Crystal record: K4IF3 (Pm-3m)

This crystal was derived from KI (Fm-3m) by replacing 75% of the I by F in an ordered pattern.

The geometry is from PBEsol (VASP, 520 eV cutoff) under symmetry constraints. Single-point runs followed with the hybrid PBE0@PBE (GPAW). Values from the machine-learned potential PET-OMAD-S and PBE (Quantum ESPRESSO) follow a separate relaxation.

Computing times, on virtual CPUs of a shared server
Method | k-points | One run
PBEsol (VASP) | 4×4×4 | not given
PBE (Quantum ESPRESSO) | 4×4×4 | 2.5 min on 2 CPUs
PBE0@PBE (GPAW) | 2×2×2 | not given
PET-OMAD-S | n/a | under 1 s on 1 CPU
One run is the wall time to compute the 8-atom cell from scratch, at fixed geometry with those k-points, plus any analysis of its bands, orbitals and charges, which differs between methods.

A machine-learned potential finds that this structure, once disturbed, distorts and gains at least 169 meV per atom. The PBE0@PBE k-mesh misses a band edge, which was reached by a step of 0.11 eV along the PBEsol bands. Spin-orbit coupling is left out of the properties listed below, though the crystal holds I. The formation energy's elemental references include the I2 molecule.

Cubic, Pm-3m (No. 221), with a = 6.082 Å
K 3d (0, 0, 1/2), 1b (1/2, 1/2, 1/2)
F 3c (0, 1/2, 1/2)
I 1a (0, 0, 0)

Band gap (eV): PBEsol gives 4.52, PBE0@PBE gives 6.61, PBE gives 4.48
Formation energy (eV/atom): PBEsol gives −2.167, PBE gives −2.174
Volume per atom (Å³): PBEsol gives 28.12, PET-OMAD-S gives 28.08, PBE gives 29.71
Bulk modulus (GPa): PBEsol gives 19, PET-OMAD-S gives 20, PBE gives 17
Harmonic-mean electron mass (m_e): PBEsol gives 0.500, PBE gives 0.513
Harmonic-mean hole mass (m_e): PBEsol gives 1.34, PBE gives 1.78

In PBEsol the gap is direct in this ordered cell; the valence edge is mainly F p and I p.

At 0 K, PBEsol finds it unstable, with imaginary vibration at the zone centre (down to 104i cm⁻¹).